Computed properties of TaZn5 (P-62m)

TaZn5 was modelled from TaAu5 (P-62m) by replacing Au by Zn.

How was it computed?
r2SCAN: meta-GGA DFT, gave the structure
HSE06: hybrid DFT, relaxed for itself

Computing times, on virtual CPUs of a shared AMD EPYC server
Method | k-points | One run
r2SCAN | 9×9×8 | 46 s on 1 CPU
r2SCAN+SOC | 9×9×8 | 1.9 min on 1 CPU
HSE06 | 7×7×7 | 65 s on 4 CPUs
One run is the wall time to compute the 6-atom cell from scratch, at fixed geometry with those k-points, plus any analysis of its bands, orbitals and charges, which differs between methods.

A machine-learned potential finds that this structure, once disturbed, distorts and gains at least 112 meV per atom. The plasma energy is the unscreened one, from the bands' slopes on the Fermi surface, which was sampled on a fine grid of its own, and not on the k-mesh. It is not the plasmon's energy, which is shifted by transitions between bands. Among metals that have been measured, Drude fits to optical data mostly come within 10% of such values for simple and noble metals. They are up to about 40% lower for transition metals and their compounds, and lower still for strongly correlated ones. The mean over directions is a root mean square. Spin-orbit coupling can matter with Ta: in tests on metals with 5d elements, it lowered the plasma energy by 5% typically and 17% at most. The product ρλ of resistivity and mean free path follows from the Fermi surface alone, which was sampled on a fine grid of its own, and not on the k-mesh. It assumes one mean free path λ for all electrons, and gives neither ρ nor λ by itself. The smaller it is, the less resistivity a thin film's or wire's surfaces add. As a guide to real films it is rough: among metals that have been measured, fits to resistivity against thickness match it for some, and are larger for most, at times tenfold. The mean over directions is a harmonic one, and can be far from the value in any one direction: here the values in the basal plane and along c differ by a factor of up to 1.9. Spin-orbit coupling can matter with Ta: in tests on W and Pt, it raised ρλ by 10 to 25%. HSE06 tends to make a metal's bands too wide and its moments too large, so a GGA is often nearer to measurement.

Where are the atoms?
The crystal is hexagonal (P-62m). Its primitive cell in extended XYZ format, in Å:
6
Lattice="5.0037 0 0 -2.5019 4.3334 0 0 0 4.0377" pbc="T T T"
Ta 0 0 0
Zn 0 2.889 0
Zn 2.502 1.444 0
Zn 1.995 0 2.019
Zn 1.504 2.606 2.019
Zn -0.998 1.728 2.019

What does the calculation predict?
Formation energy (eV/atom): r2SCAN gives 0.148, HSE06 gives 0.193
Volume per atom (Å³): r2SCAN gives 14.59, HSE06 gives 15.09
Drude plasma energy (mean over directions), in eV: r2SCAN gives 3.98
Resistivity times mean free path, ρλ (mean over directions), in 10⁻¹⁶ Ω m²: r2SCAN gives 13.4

It has no band gap in r2SCAN, and the states at the Fermi level are mainly Ta d. It has none in HSE06 either.

What is known of its stability?
At 0 K, PBEsol in a DFT program finds no imaginary vibration at the zone centre, though the machine-learned potential PET-MAD-S 1.6 finds it unstable against strain. In r2SCAN it is unstable against its elements.